Crystal record: Li5CuO4 (C2/m)

The starting structure is a calculated one, made by putting other elements into a structure from the Materials Project or the Crystallography Open Database and relaxing it with the learned potential PET-OMat.

How was it computed?
HSE06: hybrid DFT (our DFT code), gave the structure
r2SCAN: meta-GGA DFT (our DFT code), relaxed for itself
SevenNet-0: machine-learned potential, relaxed for itself

Computing times, on virtual CPUs of a shared AMD EPYC server
Method | k-points | One run
HSE06 (our DFT code) | 6×6×6 | 59 s on 2 CPUs
HSE06 (VASP) | 4×4×4 | not given
r2SCAN (our DFT code) | 6×6×6 | 26 s on 1 CPU
TPSS (VASP) | 6×6×6 | not given
TM (VASP) | 6×6×6 | not given
HSEsol (our DFT code) | 4×4×3 | 31 s on 1 CPU
SevenNet-0 | n/a | under 1 s on 1 CPU
PBEsol+DMFT (w2dynamics) | 8×8×8 | not given
One run is the wall time to compute the 10-atom cell from scratch, at fixed geometry with those k-points, plus any analysis of its bands, orbitals and charges, which differs between methods. Semilocal runs correct the energies, forces and stresses of HSE06 (VASP) for a coarse k-mesh, and a single run's time leaves them out. DMFT's k-points and times are for primitive cells, which can have fewer atoms, and one run covers its bands and all the iterations of its loop.

Where are the atoms?
The crystal is monoclinic (C2/m). Its primitive cell in fractional coordinates:
a, b, c = 5.12, 5.12, 4.589 Å; α, β, γ = 96.68°, 96.68°, 126.57°
Li 0 0 0
Li 0.7174 0.2826 0
Li 0.2826 0.7174 0
Li 0.7914 0.2086 0.5
Li 0.2086 0.7914 0.5
O 0.8713 0.5902 0.7396
O 0.1287 0.4098 0.2604
O 0.4098 0.1287 0.2604
O 0.5902 0.8713 0.7396
Cu 0.5 0.5 0.5

Li has 4 O at 1.91 to 1.97 Å; Cu has 4 O at 1.84 Å.

What does the calculation predict?
Property | Method and value
Band gap (eV) | HSE06 gives 2.75, r2SCAN gives 1.39
Formation energy (eV/atom) | HSE06 gives −1.597, r2SCAN gives −1.724, SevenNet-0 gives −1.574
Volume per atom (Å³) | HSE06 gives 9.33, r2SCAN gives 9.35, SevenNet-0 gives 9.80
Bulk modulus (GPa) | SevenNet-0 gives 65
Harmonic-mean electron mass (m_e) | r2SCAN gives 1.178
Shear modulus (GPa) | SevenNet-0 gives 35

In HSE06 the gap is indirect; the conduction edge is mainly Cu d and O p. PBEsol in our DFT code disagrees on the bulk modulus, giving 84 GPa. Dynamical mean-field theory (PBEsol+DMFT in w2dynamics; U = 9.4 eV and J = 0.98 eV on Cu d; a static U of 8 eV on O p) describes the paramagnet at 600 K. Such results depend on U and J, and a gap is typically 0.6 eV off. The paramagnet is an insulator, whose states are 24% Cu d just below the gap and 33% just above. It has a gap of about 1.9 eV and no large unscreened d moment.

What is known of its stability?
At 0 K, PBEsol in our DFT code finds no imaginary vibration at the zone centre.